Computed properties of CsY5S8 (C2/m)

CsY5S8 was derived from CsIn5S8 (C2/m) by replacing In by Y.

How was it computed?
The geometry is from r2SCAN (VASP, 450 eV cutoff) under symmetry constraints. Single-point runs followed with the hybrid HSE06 (VASP). Values from PBEsol (Quantum ESPRESSO) follow a separate relaxation.

Computing times, on virtual CPUs of a shared Intel Xeon server
Method | k-points | One run
r2SCAN (VASP) | 7×3×7 | not given
r2SCAN (GPAW) | 7×3×7 | 19 min on 8 CPUs
PBEsol (Quantum ESPRESSO) | 7×3×7 | not given
MS-B86bl (VASP) | 7×3×7 | not given
HSE06 (VASP) | 4×2×4 | not given
One run is the wall time to compute the 14-atom cell from scratch, at fixed geometry with those k-points, plus any analysis of its bands, orbitals and charges, which differs between methods. Semilocal runs correct the energies, forces and stresses of HSE06 (VASP) for a coarse k-mesh, and a single run's time leaves them out.

The formation energy's elemental references include the S8 molecule. The HSE06 k-mesh is coarse, which can put its gap about 0.05 eV off.

Where are the atoms?
The crystal is monoclinic (C2/m). Its primitive cell in fractional coordinates:
a, b, c = 4, 9.721, 10.392 Å; α, β, γ = 103.88°, 101.1°, 90°
S 0.0788 0.6433 0.1576
S 0.9212 0.3567 0.8424
S 0.2718 0.3552 0.5437
S 0.7282 0.6448 0.4563
S 0.329 0.007 0.658
S 0.671 0.993 0.342
S 0.4179 0.6867 0.8358
S 0.5821 0.3133 0.1642
Y 0.5 0.5 0
Y 0.1564 0.4485 0.3129
Y 0.8436 0.5515 0.6871
Y 0.2022 0.8396 0.4043
Y 0.7978 0.1604 0.5957
Cs 0 0 0

Y has 6 S at 2.66 to 2.90 Å.

What is known of its stability?
At 0 K, the machine-learned potential MACE-MPA-0 finds a vibration that is very soft or unstable.

What does the calculation predict?
Property | r2SCAN | HSE06 | PBEsol
Band gap (eV) | 2.61 | 3.15 | 2.00
Formation energy (eV/atom) | −2.357 | n/a | −2.085
Volume per atom (Å³) | 27.47 | n/a | 26.37
Harmonic-mean electron mass (m_e) | 0.662 | n/a | n/a

In r2SCAN the gap is indirect; the valence edge is mainly S p; the conduction edge is mainly Y d.